Relaxed structures: KCl

The crystal structure of KCl was changed from rocksalt to zinc blende, CsCl type or wurtzite. The composition was held, and the atoms and the lattice relaxed within each structure's symmetry.

KCl (F-43m), relaxed in PBE (VASP):
{"group": "F-43m", "cell": {"a": 7.071}, "sites": [["Cl", "4d", 0.25, 0.25, 0.75], ["K", "4a", 0, 0, 0]]}

KCl (Pm-3m), relaxed in PBE (VASP):
{"group": "Pm-3m", "cell": {"a": 3.835}, "sites": [["Cl", "1b", 0.5, 0.5, 0.5], ["K", "1a", 0, 0, 0]]}

KCl (P63/mmc), relaxed in PBE (VASP):
{"group": "P6_3/mmc", "cell": {"a": 5.395, "c": 6.321}, "sites": [["Cl", "2c", "1/3", "2/3", 0.25], ["K", "2d", "1/3", "2/3", 0.75]]}
